Relaxed structures: Cs2LaBiSe4

In Cs2LaBiSe4, a fraction x of the Cs atoms was replaced by K. Every composition used one cell of 8 atoms with 2 of these sites, and the atoms and the lattice relaxed.

Cs2LaBiSe4 (P2/m), relaxed in PBEsol (VASP):
{"group": "P2/m", "cell": {"a": 7.563, "b": 4.372, "c": 8.615, "beta": 107.05}, "sites": [["Bi", "1g", 0.5, 0, 0.5], ["Cs", "1a", 0, 0, 0], ["Cs", "1e", 0.5, 0.5, 0], ["La", "1f", 0, 0.5, 0.5], ["Se", "2m", 0.2342, 0, 0.6939], ["Se", "2n", 0.2717, 0.5, 0.3061]]}

Cs2LaBiSe4 (P2/m), relaxed in WC (GPAW):
{"group": "P2/m", "cell": {"a": 7.564, "b": 4.372, "c": 8.613, "beta": 107.04}, "sites": [["Bi", "1g", 0.5, 0, 0.5], ["Cs", "1a", 0, 0, 0], ["Cs", "1e", 0.5, 0.5, 0], ["La", "1f", 0, 0.5, 0.5], ["Se", "2m", 0.2344, 0, 0.6943], ["Se", "2n", 0.2717, 0.5, 0.3059]]}

Cs2LaBiSe4 (P2/m), relaxed in LAK (VASP):
{"group": "P2/m", "cell": {"a": 7.759, "b": 4.488, "c": 8.817, "beta": 107.1}, "sites": [["Bi", "1g", 0.5, 0, 0.5], ["Cs", "1a", 0, 0, 0], ["Cs", "1e", 0.5, 0.5, 0], ["La", "1f", 0, 0.5, 0.5], ["Se", "2m", 0.2337, 0, 0.6934], ["Se", "2n", 0.2717, 0.5, 0.307]]}

Cs2LaBiSe4 (P2/m), relaxed in TM (VASP):
{"group": "P2/m", "cell": {"a": 7.562, "b": 4.371, "c": 8.723, "beta": 106.82}, "sites": [["Bi", "1g", 0.5, 0, 0.5], ["Cs", "1a", 0, 0, 0], ["Cs", "1e", 0.5, 0.5, 0], ["La", "1f", 0, 0.5, 0.5], ["Se", "2m", 0.2354, 0, 0.694], ["Se", "2n", 0.273, 0.5, 0.3068]]}

Cs2LaBiSe4 (P2/m), relaxed in HSE06 (VASP):
{"group": "P2/m", "cell": {"a": 7.637, "b": 4.414, "c": 8.733, "beta": 106.96}, "sites": [["Bi", "1g", 0.5, 0, 0.5], ["Cs", "1a", 0, 0, 0], ["Cs", "1e", 0.5, 0.5, 0], ["La", "1f", 0, 0.5, 0.5], ["Se", "2m", 0.235, 0, 0.6917], ["Se", "2n", 0.2741, 0.5, 0.3093]]}

CsKLaBiSe4 (P2/m), relaxed in PBEsol (VASP):
{"group": "P2/m", "cell": {"a": 7.551, "b": 4.351, "c": 8.373, "beta": 107.5}, "sites": [["Bi", "1g", 0.5, 0, 0.5], ["Cs", "1e", 0.5, 0.5, 0], ["K", "1a", 0, 0, 0], ["La", "1f", 0, 0.5, 0.5], ["Se", "2m", 0.2333, 0, 0.6989], ["Se", "2n", 0.2657, 0.5, 0.2971]]}

CsKLaBiSe4 (P2/m), relaxed in WC (GPAW):
{"group": "P2/m", "cell": {"a": 7.55, "b": 4.35, "c": 8.374, "beta": 107.49}, "sites": [["Bi", "1g", 0.5, 0, 0.5], ["Cs", "1e", 0.5, 0.5, 0], ["K", "1a", 0, 0, 0], ["La", "1f", 0, 0.5, 0.5], ["Se", "2m", 0.2336, 0, 0.6992], ["Se", "2n", 0.2659, 0.5, 0.297]]}

CsKLaBiSe4 (P2/m), relaxed in LAK (VASP):
{"group": "P2/m", "cell": {"a": 7.742, "b": 4.462, "c": 8.523, "beta": 107.64}, "sites": [["Bi", "1g", 0.5, 0, 0.5], ["Cs", "1e", 0.5, 0.5, 0], ["K", "1a", 0, 0, 0], ["La", "1f", 0, 0.5, 0.5], ["Se", "2m", 0.2321, 0, 0.6995], ["Se", "2n", 0.2638, 0.5, 0.2958]]}

CsKLaBiSe4 (P2/m), relaxed in TM (VASP):
{"group": "P2/m", "cell": {"a": 7.564, "b": 4.352, "c": 8.437, "beta": 107.38}, "sites": [["Bi", "1g", 0.5, 0, 0.5], ["Cs", "1e", 0.5, 0.5, 0], ["K", "1a", 0, 0, 0], ["La", "1f", 0, 0.5, 0.5], ["Se", "2m", 0.2341, 0, 0.6994], ["Se", "2n", 0.2657, 0.5, 0.2963]]}

K2LaBiSe4 (P2/m), relaxed in PBEsol (VASP):
{"group": "P2/m", "cell": {"a": 7.474, "b": 4.322, "c": 7.981, "beta": 108.23}, "sites": [["Bi", "1g", 0.5, 0, 0.5], ["K", "1a", 0, 0, 0], ["K", "1e", 0.5, 0.5, 0], ["La", "1f", 0, 0.5, 0.5], ["Se", "2m", 0.2414, 0, 0.7141], ["Se", "2n", 0.2654, 0.5, 0.2861]]}

K2LaBiSe4 (P2/m), relaxed in WC (GPAW):
{"group": "P2/m", "cell": {"a": 7.471, "b": 4.32, "c": 7.974, "beta": 108.23}, "sites": [["Bi", "1g", 0.5, 0, 0.5], ["K", "1a", 0, 0, 0], ["K", "1e", 0.5, 0.5, 0], ["La", "1f", 0, 0.5, 0.5], ["Se", "2m", 0.2417, 0, 0.7146], ["Se", "2n", 0.2653, 0.5, 0.2857]]}

K2LaBiSe4 (P2/m), relaxed in LAK (VASP):
{"group": "P2/m", "cell": {"a": 7.643, "b": 4.421, "c": 8.07, "beta": 108.44}, "sites": [["Bi", "1g", 0.5, 0, 0.5], ["K", "1a", 0, 0, 0], ["K", "1e", 0.5, 0.5, 0], ["La", "1f", 0, 0.5, 0.5], ["Se", "2m", 0.2419, 0, 0.7171], ["Se", "2n", 0.2642, 0.5, 0.2834]]}

K2LaBiSe4 (P2/m), relaxed in HSE06 (VASP):
{"group": "P2/m", "cell": {"a": 7.536, "b": 4.356, "c": 8.082, "beta": 108.13}, "sites": [["Bi", "1g", 0.5, 0, 0.5], ["K", "1a", 0, 0, 0], ["K", "1e", 0.5, 0.5, 0], ["La", "1f", 0, 0.5, 0.5], ["Se", "2m", 0.2421, 0, 0.7122], ["Se", "2n", 0.2676, 0.5, 0.289]]}
